Ta4Os3Ru (C2)

This crystal was modelled from VRu (P4/mmm) by relaxing it anew from a structure of space group Imma, then replacing V by Ta, then replacing 75% of the Ru by Os in an ordered pattern.

Method
r2SCAN: meta-GGA DFT (VASP), gave the structure
PBEsol: plane-wave DFT (VASP), relaxed for itself
PET-MAD-S 1.6: machine-learned potential, relaxed for itself

Computing times, on virtual CPUs of a shared Intel Xeon server
Method | k-points | One run
r2SCAN (VASP) | 8×8×7 | not given
r2SCAN (GPAW) | 8×8×7 | 11 min on 8 CPUs
PBEsol (VASP) | 8×8×7 | not given
rMS-RPBEl (VASP) | 8×8×7 | not given
PET-MAD-S 1.6 | n/a | under 1 s on 1 CPU
One run is the wall time to compute the 8-atom cell from scratch, at fixed geometry with those k-points, plus any analysis of its bands, orbitals and charges, which differs between methods.

The density of states is a broadened average over interpolated bands, and can be 20% or more from the value at the Fermi level itself.

Properties
Property | Method and value
Formation energy (eV/atom) | r2SCAN gives −0.246, PBEsol gives −0.165, PET-MAD-S 1.6 gives −0.277
Volume per atom (Å³) | r2SCAN gives 16.07, PBEsol gives 15.79, PET-MAD-S 1.6 gives 15.98
Bulk modulus (GPa) | PET-MAD-S 1.6 gives 204
Density of states within 0.4 eV of E_F (states/eV per atom) | r2SCAN gives 0.59, PBEsol gives 0.67

It has no band gap in r2SCAN, and the states at the Fermi level are mainly Os d and Ta d.

Stability
At 0 K, PET-MAD-S 1.6 finds no imaginary vibration in a supercell of 64 atoms. Its r2SCAN energy of mixing from TaRu and TaOs in the Imma structure is −5 meV/atom.

Structure
The crystal is monoclinic (C2). Its primitive cell in extended XYZ format, in Å:
8
Lattice="-1.5735 -2.2133 -4.6103 1.5735 2.2133 -4.6103 3.1505 -4.4291 0" pbc="T T T"
Ta 1.572 -3.326 -3.461
Ta 0.004 -1.102 -8.072
Ta 1.577 -5.535 -5.756
Ta 1.575 -1.108 -5.755
Os 0.005 -1.095 -3.571
Os 3.145 -1.12 -3.571
Os 0.001 -3.321 -5.661
Ru 3.15 -3.322 -5.647